Relaxed structures: NbMoS2Se2

In NbMoS2Se2, one Se atom in 8 (next to 3 Nb) was replaced by Sb or I. All runs used one cell of 24 atoms, in which the atoms and the lattice relaxed.

NbMoS2Se2 (P3m1), relaxed in r2SCAN+D3(BJ) (VASP):
{"group": "P3m1", "cell": {"a": 3.314, "c": 12.566}, "sites": [["Mo", "1c", "2/3", "1/3", 0.2605], ["Nb", "1a", 0, 0, 0.7387], ["S", "1a", 0, 0, 0.379], ["S", "1c", "2/3", "1/3", 0.6172], ["Se", "1a", 0, 0, 0.1278], ["Se", "1c", "2/3", "1/3", 0.8768]]}

NbMoS2Se2 (P3m1), relaxed in rev-vdW-DF2 (VASP):
{"group": "P3m1", "cell": {"a": 3.31, "c": 12.568}, "sites": [["Mo", "1c", "2/3", "1/3", 0.7394], ["Nb", "1a", 0, 0, 0.2614], ["S", "1a", 0, 0, 0.6198], ["S", "1c", "2/3", "1/3", 0.3841], ["Se", "1a", 0, 0, 0.8738], ["Se", "1c", "2/3", "1/3", 0.1215]]}

Sb substituting for Se (next to 3 Nb) in NbMoS2Se2 (P3m1), 1 in 8, relaxed in r2SCAN+D3(BJ) (VASP):
{"group": "P3m1", "cell": {"a": 6.558, "c": 12.927}, "sites": [["Mo", "1a", 0, 0, 0.7363], ["Mo", "3d", 0.5003, 0.0006, 0.7353], ["Nb", "1c", "2/3", "1/3", 0.267], ["Nb", "3d", 0.161, 0.322, 0.271], ["S", "1a", 0, 0, 0.3931], ["S", "1c", "2/3", "1/3", 0.619], ["S", "3d", 0.0053, 0.5026, 0.3863], ["S", "3d", 0.1664, 0.3328, 0.6194], ["Sb", "1a", 0, 0, 0.0946], ["Se", "1c", "2/3", "1/3", 0.866], ["Se", "3d", 0.1675, 0.3351, 0.8653], ["Se", "3d", 0.5014, 0.0028, 0.1308]]}

Sb substituting for Se (next to 3 Nb) in NbMoS2Se2 (P3m1), 1 in 8, relaxed in rev-vdW-DF2 (VASP):
{"group": "P3m1", "cell": {"a": 6.549, "c": 12.938}, "sites": [["Mo", "1a", 0, 0, 0.7361], ["Mo", "3d", 0.5004, 0.0007, 0.735], ["Nb", "1c", "2/3", "1/3", 0.267], ["Nb", "3d", 0.1616, 0.3232, 0.2711], ["S", "1a", 0, 0, 0.3946], ["S", "1c", "2/3", "1/3", 0.6177], ["S", "3d", 0.0048, 0.5024, 0.3877], ["S", "3d", 0.1664, 0.3327, 0.6182], ["Sb", "1a", 0, 0, 0.0929], ["Se", "1c", "2/3", "1/3", 0.8674], ["Se", "3d", 0.1676, 0.3353, 0.8667], ["Se", "3d", 0.5014, 0.0029, 0.1294]]}

I substituting for Se (next to 3 Nb) in NbMoS2Se2 (P3m1), 1 in 8, relaxed in r2SCAN+D3(BJ) (VASP):
{"group": "P3m1", "cell": {"a": 6.651, "c": 12.75}, "sites": [["I", "1a", 0, 0, 0.1119], ["Mo", "1a", 0, 0, 0.7372], ["Mo", "3d", 0.5002, 0.0003, 0.7367], ["Nb", "1c", "2/3", "1/3", 0.2661], ["Nb", "3d", 0.1755, 0.351, 0.2664], ["S", "1a", 0, 0, 0.3772], ["S", "1c", "2/3", "1/3", 0.6199], ["S", "3d", 0.1664, 0.3328, 0.62], ["S", "3d", 0.5014, 0.0028, 0.3875], ["Se", "1c", "2/3", "1/3", 0.8676], ["Se", "3d", 0.1673, 0.3347, 0.8671], ["Se", "3d", 0.5005, 0.0011, 0.1289]]}

I substituting for Se (next to 3 Nb) in NbMoS2Se2 (P3m1), 1 in 8, relaxed in rev-vdW-DF2 (VASP):
{"group": "P3m1", "cell": {"a": 6.645, "c": 12.747}, "sites": [["I", "1a", 0, 0, 0.1114], ["Mo", "1a", 0, 0, 0.7371], ["Mo", "3d", 0.5002, 0.0004, 0.7366], ["Nb", "1c", "2/3", "1/3", 0.2659], ["Nb", "3d", 0.1749, 0.3499, 0.2664], ["S", "1a", 0, 0, 0.3787], ["S", "1c", "2/3", "1/3", 0.6187], ["S", "3d", 0.1664, 0.3328, 0.6189], ["S", "3d", 0.5013, 0.0026, 0.3886], ["Se", "1c", "2/3", "1/3", 0.8692], ["Se", "3d", 0.1674, 0.3347, 0.8686], ["Se", "3d", 0.5004, 0.0007, 0.1272]]}
